Computed properties of V2Al (I4/mcm)

This crystal was derived from V2Al (I4/mmm) by relaxing it anew from a structure of space group I4/mcm.

How was it computed?
Our DFT code relaxed the cell in PBEsol, with our DFT code's soft PAW datasets, plane waves to 420 eV, Gaussian smearing of 0.1 eV. A copy was also relaxed with the hybrid HSE06 (our DFT code) and the machine-learned potential PET-OMat-S.

Computing times, on virtual CPUs of a shared AMD EPYC server
Method | k-points | One run
PBEsol (our DFT code) | 9×9×9 | 30 s on 1 CPU
r2SCAN (our DFT code) | 9×9×9 | 41 s on 1 CPU
HSEsol (our DFT code) | 7×7×7 | 37 s on 6 CPUs
HSE06 (our DFT code) | 7×7×7 | 38 s on 6 CPUs
RPA@r2SCAN (VASP) | n/a | not given
PET-OMat-S | n/a | under 1 s on 1 CPU
PBEsol+DMFT (w2dynamics) | 10×10×10 | not given
One run is the wall time to compute the 6-atom cell from scratch, at fixed geometry with those k-points, plus any analysis of its bands, orbitals and charges, which differs between methods. The RPA's time for a cell covers about twenty starts of its program, on the primitive cell and several k-meshes, which count as one run. DMFT's k-points and times are for primitive cells, which can have fewer atoms, and one run covers its bands and all the iterations of its loop.

A machine-learned potential finds that this structure, once disturbed, distorts and gains at least 107 meV per atom. HSE06 tends to make a metal's bands too wide and its moments too large, so a GGA is often nearer to measurement. The spins were started parallel, and another order may lie lower.

Where are the atoms?
data_V2Al
_symmetry_space_group_name_H-M 'I4/mcm'
_symmetry_Int_Tables_number 140
_cell_length_a 5.848
_cell_length_b 5.848
_cell_length_c 4.944
_cell_angle_alpha 90
_cell_angle_beta 90
_cell_angle_gamma 90
loop_
_atom_site_label
_atom_site_fract_x
_atom_site_fract_y
_atom_site_fract_z
Al1 0 0 0.25
V1 0.3591 0.1409 0

What does the calculation predict?
Property | PBEsol | HSE06 | PET-OMat-S
Formation energy (eV/atom) | 0.088 | n/a | 0.074
Spin moment per atom (μB) | 0.18 | 0.36 | n/a
Volume per atom (Å³) | 14.09 | n/a | 14.65
Bulk modulus (GPa) | 153 | n/a | n/a

It has no band gap in PBEsol, and the states at the Fermi level are mainly V d. It has none in HSEsol or HSE06 either. All-electron LDA in the program FLEUR disagrees on the spin moment per atom, giving 0.00 μB. Local-orbital AM05 in the program SIESTA disagrees on the spin moment per atom, giving 0.00 μB. Dynamical mean-field theory (PBEsol+DMFT in w2dynamics; U = 4.9 eV and J = 0.64 eV on V d) describes the paramagnet at 600 K. Such results depend on U and J. The paramagnet is a Fermi liquid. It has a mass enhancement of 1.5 and no large unscreened d moment.

What is known of its stability?
At 0 K, PBEsol finds no imaginary vibration at the zone centre, though r2SCAN in our DFT code finds it unstable against strain. In PBEsol another structure, of space group I4/mmm, lies 271 meV/atom lower. The RPA's numerical error is about 5 meV per atom in a crystal with a clear gap and 15 in one without, or at times three times that, so it doesn't resolve smaller differences. In RPA@r2SCAN (VASP), at the PBEsol geometry and so with some strain energy, this crystal's formation energy from the elements is 0.032 eV/atom, and another structure, of space group I4/mmm, lies 224 meV/atom lower.